Crystal record: Ir4PdNi (Amm2)

This crystal was derived from Co4PdNi (Amm2; itself made from Co by substitution) by replacing Co by Ir.

r2SCAN: meta-GGA DFT (VASP), gave the structure
MACE-MPA-0: machine-learned potential, relaxed for itself

Computing times, on virtual CPUs of a shared Intel Xeon server
Method | k-points | One run
r2SCAN (VASP) | 15×10×15 | not given
MACE-MPA-0 | n/a | under 1 s on 1 CPU
PBEsol+DMFT (w2dynamics) | 14×8×14 | 16 min on 8 CPUs
One run is the wall time to compute the 6-atom cell from scratch, at fixed geometry with those k-points, plus any analysis of its bands, orbitals and charges, which differs between methods. DMFT's k-points and times are for primitive cells, which can have fewer atoms, and one run covers its bands and all the iterations of its loop.

The properties listed below are for a state with no moment on Ni. The density of states is a broadened average over interpolated bands, and can be 20% or more from the value at the Fermi level itself.

{"space_group": "Amm2 (No. 38)", "abc_angstrom": [4.402, 2.717, 13.935], "angles": [90, 90, 90], "sites": [["Ir", "2a", 0, 0, 0.4434], ["Ir", "2b", 0.5, 0, 0.8952], ["Ir", "2a", 0, 0, 0.7775], ["Ir", "2b", 0.5, 0, 0.2209], ["Ni", "2b", 0.5, 0, 0.5541], ["Pd", "2a", 0, 0, 0.1089]]}

Property | r2SCAN | MACE-MPA-0
Formation energy (eV/atom) | 0.120 | 0.096
Volume per atom (Å³) | 13.89 | 14.08
Bulk modulus (GPa) | n/a | 276
Density of states at E_F (states/eV per atom) | 1.39 | n/a

It has no band gap in r2SCAN, and the states at the Fermi level are mainly Ir d and Ni d. Dynamical mean-field theory (PBEsol+DMFT in w2dynamics; U = 8.5 eV and J = 0.93 eV on Ni d; U = 5.1 eV and J = 0.7 eV on Pd d) describes the paramagnet at 600 K. Such results depend on U and J. The paramagnet is a Fermi liquid. It has a mass enhancement of 1.2 and no large unscreened d moment.

At 0 K, MACE-MPA-0 finds no imaginary vibration in a supercell of 48 atoms. In r2SCAN it is unstable against its elements.